Relaxed structures: PtNb2S6

Biaxial strain was applied to PtNb2S6 in the (001) plane. Positive strain is tensile. Indices refer to the conventional cell of the ordered crystal (C2/m). The atoms and the rest of the lattice relaxed, so that the only stress is the imposed one.

PtNb2S6 (C2/m), relaxed in rev-vdW-DF2 (VASP):
{"group": "C2/m", "cell": {"a": 11.853, "b": 3.259, "c": 9.925, "beta": 115.87}, "sites": [["Nb", "4i", 0.1813, 0.5, 0.2902], ["Pt", "2a", 0, 0, 0], ["S", "4i", 0.0079, 0, 0.2406], ["S", "4i", 0.1602, 0.5, 0.5413], ["S", "4i", 0.2195, 0, 0.126]]}

PtNb2S6 (C2/m), -2.4% biaxial strain in the (001) plane, relaxed in r2SCAN+D3(BJ) (VASP):
{"group": "C2/m", "cell": {"a": 11.552, "b": 3.193, "c": 9.901, "beta": 114.79}, "sites": [["Nb", "4i", 0.184, 0.5, 0.292], ["Pt", "2a", 0, 0, 0], ["S", "4i", 0.0062, 0, 0.2387], ["S", "4i", 0.1565, 0.5, 0.5412], ["S", "4i", 0.2211, 0, 0.1253]]}

PtNb2S6 (C2/m), -2.4% biaxial strain in the (001) plane, relaxed in rev-vdW-DF2 (VASP):
{"group": "C2/m", "cell": {"a": 11.568, "b": 3.181, "c": 9.916, "beta": 114.9}, "sites": [["Nb", "4i", 0.1825, 0.5, 0.2908], ["Pt", "2a", 0, 0, 0], ["S", "4i", 0.0043, 0, 0.2393], ["S", "4i", 0.1561, 0.5, 0.5406], ["S", "4i", 0.2229, 0, 0.1253]]}

PtNb2S6 (C2/m), -1.2% biaxial strain in the (001) plane, relaxed in r2SCAN+D3(BJ) (VASP):
{"group": "C2/m", "cell": {"a": 11.693, "b": 3.232, "c": 9.908, "beta": 115.31}, "sites": [["Nb", "4i", 0.1834, 0.5, 0.2918], ["Pt", "2a", 0, 0, 0], ["S", "4i", 0.0078, 0, 0.2393], ["S", "4i", 0.1584, 0.5, 0.5415], ["S", "4i", 0.2195, 0, 0.1257]]}

PtNb2S6 (C2/m), -1.2% biaxial strain in the (001) plane, relaxed in rev-vdW-DF2 (VASP):
{"group": "C2/m", "cell": {"a": 11.71, "b": 3.22, "c": 9.92, "beta": 115.41}, "sites": [["Nb", "4i", 0.1819, 0.5, 0.2905], ["Pt", "2a", 0, 0, 0], ["S", "4i", 0.0061, 0, 0.2399], ["S", "4i", 0.1581, 0.5, 0.5409], ["S", "4i", 0.2213, 0, 0.1258]]}

PtNb2S6 (C2/m), +1.2% biaxial strain in the (001) plane, relaxed in r2SCAN+D3(BJ) (VASP):
{"group": "C2/m", "cell": {"a": 11.977, "b": 3.311, "c": 9.916, "beta": 116.16}, "sites": [["Nb", "4i", 0.1824, 0.5, 0.2913], ["Pt", "2a", 0, 0, 0], ["S", "4i", 0.0115, 0, 0.2408], ["S", "4i", 0.1623, 0.5, 0.5422], ["S", "4i", 0.2161, 0, 0.1259]]}

PtNb2S6 (C2/m), +1.2% biaxial strain in the (001) plane, relaxed in rev-vdW-DF2 (VASP):
{"group": "C2/m", "cell": {"a": 11.994, "b": 3.298, "c": 9.93, "beta": 116.3}, "sites": [["Nb", "4i", 0.1808, 0.5, 0.2899], ["Pt", "2a", 0, 0, 0], ["S", "4i", 0.0097, 0, 0.2414], ["S", "4i", 0.1623, 0.5, 0.5419], ["S", "4i", 0.2178, 0, 0.1262]]}

PtNb2S6 (C2/m), +2.4% biaxial strain in the (001) plane, relaxed in r2SCAN+D3(BJ) (VASP):
{"group": "C2/m", "cell": {"a": 12.119, "b": 3.35, "c": 9.914, "beta": 116.5}, "sites": [["Nb", "4i", 0.1818, 0.5, 0.2911], ["Pt", "2a", 0, 0, 0], ["S", "4i", 0.0133, 0, 0.2418], ["S", "4i", 0.1644, 0.5, 0.5429], ["S", "4i", 0.2142, 0, 0.1257]]}

PtNb2S6 (C2/m), +2.4% biaxial strain in the (001) plane, relaxed in rev-vdW-DF2 (VASP):
{"group": "C2/m", "cell": {"a": 12.136, "b": 3.337, "c": 9.932, "beta": 116.68}, "sites": [["Nb", "4i", 0.1804, 0.5, 0.2896], ["Pt", "2a", 0, 0, 0], ["S", "4i", 0.0116, 0, 0.2423], ["S", "4i", 0.1644, 0.5, 0.5424], ["S", "4i", 0.216, 0, 0.126]]}

PtNb2S6 (C2/m), +2.4% biaxial strain in the (001) plane, other dimensions held, relaxed in r2SCAN+D3(BJ) (VASP):
{"group": "C2/m", "cell": {"a": 12.12, "b": 3.35, "c": 9.959, "beta": 116.3}, "sites": [["Nb", "4i", 0.182, 0.5, 0.2914], ["Pt", "2a", 0, 0, 0], ["S", "4i", 0.0131, 0, 0.241], ["S", "4i", 0.1647, 0.5, 0.5431], ["S", "4i", 0.2139, 0, 0.1262]]}

PtNb2S6 (C2/m), +2.4% biaxial strain in the (001) plane, other dimensions held, relaxed in rev-vdW-DF2 (VASP):
{"group": "C2/m", "cell": {"a": 12.137, "b": 3.337, "c": 9.971, "beta": 116.41}, "sites": [["Nb", "4i", 0.1805, 0.5, 0.2899], ["Pt", "2a", 0, 0, 0], ["S", "4i", 0.0116, 0, 0.2417], ["S", "4i", 0.1648, 0.5, 0.5428], ["S", "4i", 0.2156, 0, 0.1263]]}
